Tetragonal Cd3Pt4Zn from first principles

Cd3Pt4Zn was modelled from Mg3Pt4Zn (I4/mmm) by replacing Mg by Cd.

How was it computed?
We optimised the atoms and lattice with plane-wave r2SCAN, keeping the symmetry. For comparison we relaxed it with the hybrid HSE06, PBEsol and the machine-learned potential PET-OMAD-S.

Computing times, on virtual CPUs of a shared Intel Xeon server
Method | k-points | One run
r2SCAN | 9×9×9 | 3 min on 1 CPU
PBEsol | 9×9×9 | 1.7 min on 1 CPU
r2SCAN+D3(BJ)-ATM | 9×9×9 | 80 s on 1 CPU
HSE06 | 7×7×7 | 81 s on 8 CPUs
HSE12s | 7×7×7 | 1.9 min on 8 CPUs
PET-OMAD-S | n/a | under 1 s on 1 CPU
One run is the wall time to compute the 8-atom cell from scratch, at fixed geometry with those k-points, plus any analysis of its bands, orbitals and charges, which differs between methods.

HSE06 tends to make a metal's bands too wide and its moments too large, so a GGA is often nearer to measurement. The density of states is a broadened average over interpolated bands, and can be 20% or more from the value at the Fermi level itself.

Where are the atoms?
Tetragonal, I4/mmm (No. 139), with a = 4.161 Å, c = 15.086 Å
Cd 2a (0, 0, 0), 4e (0, 0, 1/4)
Zn 2b (0, 0, 1/2)
Pt 8g (0, 1/2, 0.1197)

What does the calculation predict?
Formation energy (eV/atom): r2SCAN gives −0.433, HSE06 gives −0.510, PBEsol gives −0.366, PET-OMAD-S gives −0.359
Volume per atom (Å³): r2SCAN gives 16.33, HSE06 gives 16.40, PBEsol gives 16.00, PET-OMAD-S gives 16.02
Bulk modulus (GPa): PBEsol gives 176, PET-OMAD-S gives 165
Density of states at E_F (states/eV per atom): r2SCAN gives 0.24, HSE06 gives 0.19, PBEsol gives 0.25
Shear modulus (GPa): PBEsol gives 57, PET-OMAD-S gives 53
Debye temperature from elasticity (K): PBEsol gives 257, PET-OMAD-S gives 246
Highest phonon at Γ (cm⁻¹): r2SCAN gives 188, HSE06 gives 187, PBEsol gives 194, PET-OMAD-S gives 193

It has no band gap in r2SCAN. It has none in HSE06 or HSE12s either.

What is known of its stability?
At 0 K, r2SCAN finds no imaginary vibration at the zone centre.